Relaxed structures: Nb2Mo2Se5Te3

One point defect at a time was put into Nb2Mo2Se5Te3: Se vacancy (site 5 of 5); Mo vacancy (site 1 of 2). The perfect cell has 24 atoms. Its lattice was held, and the atoms relaxed.

A neutral Se vacancy (site 5 of 5) in Nb2Mo2Se5Te3 (Pm), 24-atom cell, relaxed in PBE+D3(BJ) (VASP):
23
Lattice="0 -6.8435 0 5.9442 -3.4217 -0.012 -0.0269 3.4217 13.0257" pbc="T T T"
Te 1.984 -1.711 1.391
Se 4.962 -6.839 1.581
Se 4.962 -3.426 1.581
Te 1.991 -5.133 1.694
Nb 4.195 -5.133 3.325
Nb 3.996 -1.711 3.322
Nb 0.867 -3.264 3.353
Nb 0.867 -0.157 3.353
Se 2.01 -1.711 5.037
Se 4.93 -6.856 5.073
Se 4.93 -3.409 5.073
Se 3.923 -5.133 8.006
Se 0.96 -3.426 8.011
Se 3.93 -1.711 7.996
Se 0.96 0.004 8.011
Mo 4.922 -6.848 9.603
Mo 1.951 -5.133 9.626
Mo 4.922 -3.417 9.603
Mo 1.958 -1.711 9.608
Te 3.947 -5.133 11.464
Te 0.958 -3.409 11.473
Te 3.935 -1.711 11.478
Te 0.958 -0.013 11.473

A neutral Mo vacancy (site 1 of 2) in Nb2Mo2Se5Te3 (Pm), 24-atom cell, relaxed in PBE+D3(BJ) (VASP):
23
Lattice="0 -6.8435 0 5.9442 -3.4217 -0.012 -0.0269 3.4217 13.0257" pbc="T T T"
Te 1.965 -5.138 1.443
Te 1.965 -1.706 1.443
Se 4.933 -3.422 1.688
Se 4.951 -6.843 1.753
Nb 3.942 -5.097 3.397
Nb 1.018 -3.422 3.423
Nb 3.942 -1.747 3.397
Nb 0.948 0 3.398
Se 4.946 -6.843 5.037
Se 1.969 -5.146 5.068
Se 4.949 -3.422 5.095
Se 1.969 -1.697 5.068
Se 1.096 -3.422 7.902
Se 1.062 0 7.946
Se 4.059 -5.261 8.149
Se 4.059 -1.582 8.149
Mo 1.962 -5.051 9.531
Mo 4.972 -3.422 9.457
Mo 1.962 -1.792 9.531
Te 0.655 -3.422 11.334
Te 1.011 0 11.362
Te 3.874 -4.921 11.512
Te 3.874 -1.922 11.512
